Fe5Co2MnNi2 (P4/mmm)

This crystal was built from Fe5Co2PtNi2 (P4/mmm; itself made from CoFe by substitution) by replacing Pt by Mn.

Method
We optimised the atoms and lattice with plane-wave PBEsol in VASP, keeping the symmetry. For comparison we relaxed it with the machine-learned potential PET-OMat-S.

Computing times, on virtual CPUs of a shared server
Method | k-points | One run
PBEsol (VASP) | 10×10×2 | 2.8 min on 8 CPUs
PET-OMat-S | n/a | under 1 s on 1 CPU
One run is the wall time to compute the 10-atom cell from scratch, at fixed geometry with those k-points, plus any analysis of its bands, orbitals and charges, which differs between methods.

A machine-learned potential finds that this structure, once disturbed, distorts and gains at least 8 meV per atom. The density of states is a broadened average over interpolated bands, and can be 20% or more from the value at the Fermi level itself. The formation energy's elemental references include antiferromagnetic fcc Mn. Bulk Fe5Co2MnNi2 was computed with parallel spins. At its relaxed geometry under PBEsol, one antiparallel start ends about 95 meV per magnetic atom higher, and no other order was tried.

Structure
The crystal is tetragonal (P4/mmm). Its primitive cell in extended XYZ format, in Å:
10
Lattice="2.8496 0 0 0 2.8496 0 0 0 13.476" pbc="T T T"
Fe 0 0 12.129
Fe 0 0 1.347
Fe 0 0 4.063
Fe 0 0 6.738
Fe 0 0 9.413
Co 1.425 1.425 2.733
Co 1.425 1.425 10.743
Ni 1.425 1.425 5.414
Ni 1.425 1.425 8.063
Mn 1.425 1.425 0

Properties
Property | PBEsol | PET-OMat-S
Formation energy (eV/atom) | 0.067 | 0.035
Spin moment per atom (μB) | 1.88 | n/a
Volume per atom (Å³) | 10.94 | 11.36
Density of states at E_F (states/eV per atom) | 1.23 | n/a

It has no band gap in PBEsol, and the states at the Fermi level are mainly Fe d and Ni d.

Stability
At 0 K, PET-OMat-S finds almost no stiffness against one strain. In PBEsol it is unstable against its elements.